TiCuPt3Al (Amm2)

TiCuPt3Al was derived from TiCu4Al (Cmmm) by replacing 75% of the Cu by Ag in an ordered pattern, then replacing Ag by Pt.

Method
r2SCAN: meta-GGA DFT (VASP), gave the structure
PBEsol: plane-wave DFT (VASP), relaxed for itself
MACE-MPA-0: machine-learned potential, relaxed for itself
SOGGA: plane-wave DFT (VASP), relaxed for itself

Computing times, on virtual CPUs of a shared Intel Xeon server
Method | k-points | One run
r2SCAN (VASP) | 10×10×9 | not given
r2SCAN (GPAW) | 10×10×9 | 4.1 min on 8 CPUs
PBEsol (VASP) | 10×10×9 | not given
SOGGA (VASP) | 10×10×9 | not given
revTPSS (VASP) | 10×10×9 | not given
MACE-MPA-0 | n/a | under 1 s on 1 CPU
PBEsol+DMFT (w2dynamics) | 10×10×10 | not given
One run is the wall time to compute the 6-atom cell from scratch, at fixed geometry with those k-points, plus any analysis of its bands, orbitals and charges, which differs between methods. DMFT's k-points and times are for primitive cells, which can have fewer atoms, and one run covers its bands and all the iterations of its loop.

A machine-learned potential finds that this structure, once disturbed, distorts and gains at least 17 meV per atom. SOGGA is a GGA for solids, which keeps the gradient expansion to second order. The density of states is a broadened average over interpolated bands, and can be 20% or more from the value at the Fermi level itself.

Structure
data_TiCuPt3Al
_symmetry_space_group_name_H-M 'Amm2'
_symmetry_Int_Tables_number 38
_cell_length_a 4.433
_cell_length_b 4.508
_cell_length_c 8.807
_cell_angle_alpha 90
_cell_angle_beta 90
_cell_angle_gamma 90
loop_
_atom_site_label
_atom_site_fract_x
_atom_site_fract_y
_atom_site_fract_z
Al1 0.5 0 0.5008
Ti1 0 0 0.9992
Pt1 0 0 0.3539
Pt2 0 0 0.6687
Pt3 0.5 0 0.1465
Cu1 0.5 0 0.8309

Properties
Property | r2SCAN | PBEsol | MACE-MPA-0 | SOGGA
Formation energy (eV/atom) | −0.767 | −0.705 | −0.742 | −0.685
Volume per atom (Å³) | 14.66 | 14.43 | 14.87 | 14.28
Density of states at E_F (states/eV per atom) | 0.56 | 0.58 | n/a | 0.59

It has no band gap in r2SCAN, and the states at the Fermi level are mainly Pt d and Ti d. Dynamical mean-field theory (PBEsol+DMFT in w2dynamics; U = 3.7 eV and J = 0.57 eV on Ti d) describes the paramagnet at 600 K. Such results depend on U and J. The paramagnet is a Fermi liquid. It has a mass enhancement of 1.1 and no large unscreened d moment.

Stability
At 0 K, MACE-MPA-0 finds it unstable, with imaginary vibration at the zone centre (down to 33i cm⁻¹).